Relaxed structures: ScPd4ZnGa2

The Sc and Ga atoms of ScPd4ZnGa2 were arranged in different patterns on the sites that they share. All patterns used one cell of 16 atoms with 6 of these sites, and the atoms and the lattice relaxed.

ScPd4ZnGa2 (P4/mmm), P4/mmm order with 100% unlike pairs, relaxed in r2SCAN (VASP):
{"group": "P4/mmm", "cell": {"a": 4.445, "c": 6.117}, "sites": [["Ga", "1b", 0, 0, 0.5], ["Ga", "1c", 0.5, 0.5, 0], ["Pd", "4i", 0, 0.5, 0.2611], ["Sc", "1a", 0, 0, 0], ["Zn", "1d", 0.5, 0.5, 0.5]]}

ScPd4ZnGa2 (P4/mmm), P4/mmm order with 100% unlike pairs, relaxed in PBEsol (VASP):
{"group": "P4/mmm", "cell": {"a": 4.425, "c": 6.05}, "sites": [["Ga", "1b", 0, 0, 0.5], ["Ga", "1c", 0.5, 0.5, 0], ["Pd", "4i", 0, 0.5, 0.2607], ["Sc", "1a", 0, 0, 0], ["Zn", "1d", 0.5, 0.5, 0.5]]}

ScPd4ZnGa2 (P4/mmm), P4/mmm order with 67% unlike pairs, relaxed in r2SCAN (VASP):
{"group": "P4/mmm", "cell": {"a": 4.459, "c": 6.077}, "sites": [["Ga", "1a", 0, 0, 0], ["Ga", "1b", 0, 0, 0.5], ["Pd", "4i", 0, 0.5, 0.2619], ["Sc", "1c", 0.5, 0.5, 0], ["Zn", "1d", 0.5, 0.5, 0.5]]}

ScPd4ZnGa2 (P4/mmm), P4/mmm order with 67% unlike pairs, relaxed in PBEsol (VASP):
{"group": "P4/mmm", "cell": {"a": 4.441, "c": 6.006}, "sites": [["Ga", "1a", 0, 0, 0], ["Ga", "1b", 0, 0, 0.5], ["Pd", "4i", 0, 0.5, 0.2613], ["Sc", "1c", 0.5, 0.5, 0], ["Zn", "1d", 0.5, 0.5, 0.5]]}

ScPd4ZnGa2 (I-4m2), relaxed in PBEsol (VASP):
{"group": "I-4m2", "cell": {"a": 6.19, "c": 12.374}, "sites": [["Ga", "2b", 0, 0, 0.5], ["Ga", "2d", 0, 0.5, 0.75], ["Ga", "4e", 0, 0, 0.2368], ["Pd", "16j", 0.2307, 0.2494, 0.6256], ["Sc", "2a", 0, 0, 0], ["Sc", "2c", 0, 0.5, 0.25], ["Zn", "4f", 0, 0.5, 0.0115]]}

ScPd4ZnGa2 (Immm), relaxed in PBEsol (VASP):
{"group": "Immm", "cell": {"a": 6.191, "b": 6.288, "c": 12.188}, "sites": [["Ga", "2b", 0, 0.5, 0.5], ["Ga", "2c", 0, 0, 0.5], ["Ga", "4i", 0, 0, 0.2409], ["Pd", "16o", 0.238, 0.2496, 0.3716], ["Sc", "2a", 0, 0, 0], ["Sc", "2d", 0, 0.5, 0], ["Zn", "4j", 0, 0.5, 0.242]]}
